Monoclinic Sn2Sb2O7 from first principles

Sn2Sb2O7 was built from Sn2P2O7 (P21/c) by replacing P by Sb.

How was it computed?
VASP relaxed the cell in PBEsol, with PBE PAW potentials (O, Sn_d, Sb), a 520 eV cutoff, Gaussian smearing of 0.1 eV. That geometry also served for the hybrid HSE06@PBE (GPAW). A copy was also relaxed with the machine-learned potential MACE-MPA-0.

Computing times, on virtual CPUs of a shared server
Method | k-points | One run
PBEsol (VASP) | 5×2×3 | not given
mBJ (VASP) | 5×2×3 | not given
HSE06@PBE (GPAW) | 3×1×2 | 3 min on 8 CPUs
MACE-MPA-0 | n/a | under 1 s on 1 CPU
One run is the wall time to compute the 22-atom cell from scratch, at fixed geometry with those k-points, plus any analysis of its bands, orbitals and charges, which differs between methods.

An atom moved by 1.0 Å as the cell relaxed, so its bonds may not be those that it was built with. The HSE06@PBE k-mesh misses a band edge, which was reached by a step of 0.15 eV along the PBEsol bands.

Where are the atoms?
data_Sn2Sb2O7
_symmetry_space_group_name_H-M 'P21/c'
_symmetry_Int_Tables_number 14
_cell_length_a 5.537
_cell_length_b 9.824
_cell_length_c 8.645
_cell_angle_alpha 90
_cell_angle_beta 117.26
_cell_angle_gamma 90
loop_
_atom_site_label
_atom_site_fract_x
_atom_site_fract_y
_atom_site_fract_z
O1 0.6002 0.1113 0.0786
O2 0.092 0.4546 0.1571
O3 0.1092 0.2393 0.3865
O4 0 0 0
Sb1 0.2218 0.4239 0.4036
Sn1 0.2101 0.65 0.0868

What does the calculation predict?
Property | Method and value
Band gap (eV) | PBEsol gives 1.42, HSE06@PBE gives 2.49
Formation energy (eV/atom) | PBEsol gives −1.285, MACE-MPA-0 gives −1.414
Volume per atom (Å³) | PBEsol gives 19.00, MACE-MPA-0 gives 20.12
Bulk modulus (GPa) | MACE-MPA-0 gives 33

In PBEsol the gap is indirect; the valence edge is mainly O p and Sn s; the conduction edge is mainly O p and Sb s.

What is known of its stability?
At 0 K, MACE-MPA-0 finds it unstable, with imaginary vibration at the zone centre (down to 41i cm⁻¹).